Relaxed structures: RuCuAl2

In RuCuAl2, one Al atom in 16 was replaced by Si or Cd. All runs used one cell of 32 atoms, in which the atoms and the lattice relaxed.

RuCuAl2 (P4/mmm), relaxed in r2SCAN (VASP):
{"group": "P4/mmm", "cell": {"a": 4.153, "c": 3.021}, "sites": [["Al", "2f", 0, 0.5, 0], ["Cu", "1b", 0, 0, 0.5], ["Ru", "1d", 0.5, 0.5, 0.5]]}

Si substituting for Al in RuCuAl2 (P4/mmm), 1 in 16, relaxed in r2SCAN (VASP):
{"group": "Immm", "cell": {"a": 8.285, "b": 8.312, "c": 12.055}, "sites": [["Al", "2b", 0, 0.5, 0.5], ["Al", "2c", 0, 0, 0.5], ["Al", "2d", 0, 0.5, 0], ["Al", "4i", 0, 0, 0.2545], ["Al", "4j", 0, 0.5, 0.2524], ["Al", "8k", 0.25, 0.25, 0.25], ["Al", "8n", 0.2491, 0.2482, 0.5], ["Cu", "8l", 0, 0.2482, 0.1247], ["Cu", "8l", 0, 0.2511, 0.3764], ["Ru", "8m", 0.2412, 0, 0.1225], ["Ru", "8m", 0.2478, 0.5, 0.1256], ["Si", "2a", 0, 0, 0]]}

Si substituting for Al in RuCuAl2 (P4/mmm), 1 in 16, relaxed in PBEsol (VASP):
{"group": "Immm", "cell": {"a": 8.278, "b": 8.306, "c": 12.033}, "sites": [["Al", "2a", 0, 0, 0], ["Al", "2b", 0, 0.5, 0.5], ["Al", "2c", 0, 0, 0.5], ["Al", "4i", 0, 0, 0.2524], ["Al", "4j", 0, 0.5, 0.2544], ["Al", "8k", 0.25, 0.25, 0.25], ["Al", "8n", 0.2491, 0.2519, 0.5], ["Cu", "8l", 0, 0.2488, 0.3765], ["Cu", "8l", 0, 0.2519, 0.1246], ["Ru", "8m", 0.2409, 0.5, 0.1225], ["Ru", "8m", 0.2478, 0, 0.1256], ["Si", "2d", 0, 0.5, 0]]}

Cd substituting for Al in RuCuAl2 (P4/mmm), 1 in 16, relaxed in r2SCAN (VASP):
{"group": "Immm", "cell": {"a": 8.312, "b": 8.384, "c": 12.159}, "sites": [["Al", "2b", 0, 0.5, 0.5], ["Al", "2c", 0, 0, 0.5], ["Al", "2d", 0, 0.5, 0], ["Al", "4i", 0, 0, 0.249], ["Al", "4j", 0, 0.5, 0.2522], ["Al", "8k", 0.25, 0.25, 0.25], ["Al", "8n", 0.2498, 0.2529, 0], ["Cd", "2a", 0, 0, 0], ["Cu", "8m", 0.2442, 0.5, 0.3723], ["Cu", "8m", 0.2488, 0, 0.3732], ["Ru", "8l", 0, 0.2493, 0.3761], ["Ru", "8l", 0, 0.2599, 0.1287]]}

Cd substituting for Al in RuCuAl2 (P4/mmm), 1 in 16, relaxed in PBEsol (VASP):
{"group": "Immm", "cell": {"a": 8.302, "b": 8.374, "c": 12.131}, "sites": [["Al", "2b", 0, 0.5, 0.5], ["Al", "2c", 0, 0, 0.5], ["Al", "2d", 0, 0.5, 0], ["Al", "4i", 0, 0, 0.2486], ["Al", "4j", 0, 0.5, 0.2523], ["Al", "8k", 0.25, 0.25, 0.25], ["Al", "8n", 0.2495, 0.2524, 0], ["Cd", "2a", 0, 0, 0], ["Cu", "8m", 0.2443, 0.5, 0.3725], ["Cu", "8m", 0.2489, 0, 0.3731], ["Ru", "8l", 0, 0.2492, 0.3761], ["Ru", "8l", 0, 0.2598, 0.1286]]}
